Relaxed structures: LaIrAl

One point defect at a time was put into LaIrAl: Al vacancy; Al-on-La antisite; Ir vacancy. The perfect cell has 24 atoms. Its lattice was held, and the atoms relaxed.

LaIrAl (Pnma), relaxed in PBEsol:
{"group": "Pnma", "cell": {"a": 7.097, "b": 4.247, "c": 8.119}, "sites": [["Al", "4c", 0.1337, 0.25, 0.5604], ["Ir", "4c", 0.2259, 0.75, 0.3821], ["La", "4c", 0.0358, 0.25, 0.1812]]}

A neutral Al vacancy in LaIrAl (Pnma), 24-atom cell, relaxed in r2SCAN (doubtful: the result may have an error that comes from the set-up or the analysis):
23
Lattice="-7.1858 4.2706 0 7.1858 4.2706 0 0 -4.2706 -8.2206" pbc="T T T"
Al 4.51 1.068 -7.674
Ir -5.312 1.068 -7.336
Ir 1.96 1.068 -7.247
La -0.303 -1.036 -6.74
La -0.303 3.171 -6.74
La -3.802 3.062 -5.667
La 3.384 3.344 -5.667
Ir 5.536 1.068 -5.062
Ir -1.47 1.068 -4.801
Al 1.115 1.068 -4.629
Al 0.907 5.338 -4.623
Al -0.953 -1.134 -3.612
Al -0.953 3.269 -3.612
Ir -5.568 3.192 -3.215
Ir 1.618 3.214 -3.215
La -3.359 1.068 -2.592
La 3.868 1.068 -2.434
La 0.247 1.068 -1.513
La 0.215 5.338 -1.49
Ir -1.964 3.069 -1.049
Ir 5.221 3.337 -1.049
Al -4.573 3.176 -0.48
Al 2.613 3.23 -0.48

A neutral Al vacancy in LaIrAl (Pnma), 24-atom cell, relaxed in PBEsol (doubtful: the result may have an error that comes from the set-up or the analysis):
23
Lattice="-7.0974 4.2467 0 7.0974 4.2467 0 0 -4.2467 -8.1191" pbc="T T T"
Al 4.481 1.062 -7.573
Ir -5.267 1.062 -7.214
Ir 1.932 1.062 -7.152
La -0.292 -1.025 -6.657
La -0.292 3.148 -6.657
La -3.741 3.043 -5.605
La 3.356 3.327 -5.605
Ir 5.447 1.062 -5.008
Ir -1.475 1.062 -4.769
Al 1.117 1.062 -4.579
Al 0.914 5.308 -4.583
Al -0.954 -1.123 -3.555
Al -0.954 3.246 -3.555
Ir -5.48 3.174 -3.15
Ir 1.617 3.196 -3.15
La -3.323 1.062 -2.558
La 3.815 1.062 -2.423
La 0.232 1.062 -1.497
La 0.205 5.308 -1.468
Ir -1.93 3.068 -1.027
Ir 5.167 3.302 -1.027
Al -4.536 3.169 -0.496
Al 2.562 3.201 -0.496

A neutral Al-on-La antisite in LaIrAl (Pnma), 24-atom cell, relaxed in r2SCAN:
24
Lattice="-7.1858 4.2706 0 7.1858 4.2706 0 0 -4.2706 -8.2206" pbc="T T T"
Al 4.335 1.068 -7.908
Al -2.623 1.068 -7.823
Ir -5.167 1.068 -7.317
Ir 1.894 1.068 -7.094
La -0.303 -1.112 -6.748
La -0.303 3.248 -6.748
La -3.829 3.116 -5.537
La 3.357 3.29 -5.537
Ir -1.592 1.068 -4.988
Ir 5.604 1.068 -4.961
Al 0.952 5.338 -4.566
Al 0.955 1.068 -4.537
Al -0.944 -1.025 -3.577
Al -0.944 3.16 -3.577
Ir -5.532 3.103 -3.111
Ir 1.654 3.303 -3.111
Al -2.933 1.068 -2.702
La 3.847 1.068 -2.63
La 0.234 1.068 -1.491
La 0.26 5.338 -1.47
Ir -2.093 3.084 -1.098
Ir 5.093 3.322 -1.098
Al -4.553 3.129 -0.509
Al 2.633 3.277 -0.509

A neutral Al-on-La antisite in LaIrAl (Pnma), 24-atom cell, relaxed in PBEsol:
24
Lattice="-7.0974 4.2467 0 7.0974 4.2467 0 0 -4.2467 -8.1191" pbc="T T T"
Al -2.568 1.062 -7.696
Al 4.348 1.062 -7.721
Ir -5.123 1.062 -7.206
Ir 1.867 1.062 -6.995
La -0.28 -1.094 -6.673
La -0.28 3.217 -6.673
La -3.767 3.102 -5.469
La 3.331 3.268 -5.469
Ir -1.58 1.062 -4.965
Ir 5.506 1.062 -4.971
Al 0.957 5.308 -4.56
Al 0.963 1.062 -4.48
Al -0.945 -1.025 -3.539
Al -0.945 3.149 -3.539
Ir -5.416 3.055 -3.057
Ir 1.682 3.315 -3.057
Al -3.066 1.062 -2.664
La 3.782 1.062 -2.585
La 0.208 1.062 -1.471
La 0.242 5.308 -1.472
Ir -2.047 3.078 -1.081
Ir 5.05 3.292 -1.081
Al -4.509 3.089 -0.503
Al 2.589 3.281 -0.503

A neutral Ir vacancy in LaIrAl (Pnma), 24-atom cell, relaxed in r2SCAN (doubtful: the result may have an error that comes from the set-up or the analysis):
23
Lattice="-7.1858 4.2706 0 7.1858 4.2706 0 0 -4.2706 -8.2206" pbc="T T T"
Al -2.741 1.068 -7.93
Al 4.527 1.068 -7.732
Ir -5.202 1.068 -7.248
Ir 1.947 1.068 -7.218
La -0.291 -1.076 -6.718
La -0.291 3.212 -6.718
La -3.895 3.223 -5.622
La 3.291 3.183 -5.622
Ir 5.572 1.068 -5.04
Al 0.99 1.068 -4.58
Al 0.972 5.338 -4.582
Al -0.89 -1.225 -3.544
Al -0.89 3.36 -3.544
Ir -5.565 3.206 -3.158
Ir 1.621 3.2 -3.158
La 3.835 1.068 -2.688
La -3.316 1.068 -2.612
La 0.3 1.068 -1.486
La 0.298 5.338 -1.395
Ir -1.977 3.176 -0.988
Ir 5.209 3.23 -0.988
Al -4.53 3.195 -0.498
Al 2.656 3.21 -0.498

A neutral Ir vacancy in LaIrAl (Pnma), 24-atom cell, relaxed in PBEsol (doubtful: the result may have an error that comes from the set-up or the analysis):
23
Lattice="-7.0974 4.2467 0 7.0974 4.2467 0 0 -4.2467 -8.1191" pbc="T T T"
Al -2.686 1.062 -7.797
Al 4.491 1.062 -7.618
Ir -5.162 1.062 -7.143
Ir 1.911 1.062 -7.121
La -0.281 -1.064 -6.64
La -0.281 3.187 -6.64
La -3.835 3.201 -5.547
La 3.262 3.168 -5.547
Ir 5.486 1.062 -5.003
Al 0.984 1.062 -4.533
Al 0.971 5.308 -4.545
Al -0.899 -1.194 -3.502
Al -0.899 3.318 -3.502
Ir -5.478 3.185 -3.104
Ir 1.619 3.185 -3.104
La -3.272 1.062 -2.589
La 3.787 1.062 -2.645
La 0.285 1.062 -1.469
La 0.282 5.308 -1.394
Ir -1.938 3.159 -0.979
Ir 5.159 3.211 -0.979
Al -4.497 3.175 -0.506
Al 2.6 3.195 -0.506
